Relaxed structures: Pt

Hydrostatic pressure was applied to Pt. The atoms and the lattice relaxed at each pressure.

Pt (Fm-3m), at 5 GPa, relaxed in r2SCAN (VASP):
{"group": "Fm-3m", "cell": {"a": 3.921}, "sites": [["Pt", "4a", 0, 0, 0]]}

Pt (Fm-3m), at 5 GPa, relaxed in AM05 (Quantum ESPRESSO):
{"group": "Fm-3m", "cell": {"a": 3.887}, "sites": [["Pt", "4a", 0, 0, 0]]}

Pt (Fm-3m), at 5 GPa, relaxed in rSCAN (GPAW):
{"group": "Fm-3m", "cell": {"a": 3.92}, "sites": [["Pt", "4a", 0, 0, 0]]}

Pt (Fm-3m), at 5 GPa, relaxed in PBE (SIESTA):
{"group": "Fm-3m", "cell": {"a": 3.936}, "sites": [["Pt", "4a", 0, 0, 0]]}

Pt (Fm-3m), at 10 GPa, relaxed in r2SCAN (VASP):
{"group": "Fm-3m", "cell": {"a": 3.9}, "sites": [["Pt", "4a", 0, 0, 0]]}

Pt (Fm-3m), at 10 GPa, relaxed in AM05 (Quantum ESPRESSO):
{"group": "Fm-3m", "cell": {"a": 3.867}, "sites": [["Pt", "4a", 0, 0, 0]]}

Pt (Fm-3m), at 10 GPa, relaxed in rSCAN (GPAW):
{"group": "Fm-3m", "cell": {"a": 3.899}, "sites": [["Pt", "4a", 0, 0, 0]]}

Pt (Fm-3m), at 15 GPa, relaxed in r2SCAN (VASP):
{"group": "Fm-3m", "cell": {"a": 3.881}, "sites": [["Pt", "4a", 0, 0, 0]]}

Pt (Fm-3m), at 15 GPa, relaxed in AM05 (Quantum ESPRESSO):
{"group": "Fm-3m", "cell": {"a": 3.849}, "sites": [["Pt", "4a", 0, 0, 0]]}

Pt (Fm-3m), at 15 GPa, relaxed in rSCAN (GPAW):
{"group": "Fm-3m", "cell": {"a": 3.879}, "sites": [["Pt", "4a", 0, 0, 0]]}

Pt (Fm-3m), at 15 GPa, relaxed in PBE (SIESTA):
{"group": "Fm-3m", "cell": {"a": 3.893}, "sites": [["Pt", "4a", 0, 0, 0]]}
